Relaxed structures: MoCr2Ge6

One point defect at a time was put into MoCr2Ge6: Ge vacancy (next to 2 Cr, 5 Ge and 3 Mo); Cr vacancy. The perfect cell has 36 atoms. Its lattice was held, and the atoms relaxed.

A neutral Ge vacancy (next to 2 Cr, 5 Ge and 3 Mo) in MoCr2Ge6 (C222), 36-atom cell, spin-polarized, relaxed in PBE:
35
Lattice="-4.7641 0 -6.6824 4.7641 0 -6.6824 -4.7641 -8.22 0" pbc="T T T"
Ge -3.408 -4.858 -12.046
Ge -4.484 -6.665 -9.988
Ge -2.382 -2.86 -10.024
Ge -0.023 -1.339 -10.007
Ge -1.357 -4.858 -8.002
Ge -5.887 -7.532 -7.831
Ge -1.219 -7.494 -7.77
Ge -5.993 -4.795 -7.776
Ge -3.573 -3.419 -7.781
Cr -1.219 -2.044 -7.773
Ge -3.595 -0.658 -7.784
Cr -3.563 -6.198 -7.669
Ge 1.144 -3.504 -7.685
Ge 1.195 -0.726 -7.742
Cr -5.966 -6.198 -5.695
Ge -1.144 -3.504 -5.68
Ge -8.309 -7.494 -5.595
Cr -1.164 -6.165 -5.554
Ge -3.536 -4.795 -5.588
Ge -5.955 -3.419 -5.583
Cr -3.606 -2.048 -5.618
Cr 1.219 -2.044 -5.592
Ge -1.195 -0.726 -5.623
Ge 3.595 -0.658 -5.58
Ge -3.642 -7.532 -5.533
Ge -5.044 -6.665 -3.377
Ge 0.023 -1.339 -3.357
Mo -2.382 -8.213 -3.341
Ge -2.382 -5.558 -3.341
Mo -4.705 -4.055 -3.341
Mo -0.059 -4.055 -3.341
Ge -2.382 -2.74 -3.341
Mo -2.382 -0.095 -3.341
Cr -3.601 -6.165 -1.129
Cr -1.158 -2.048 -1.064
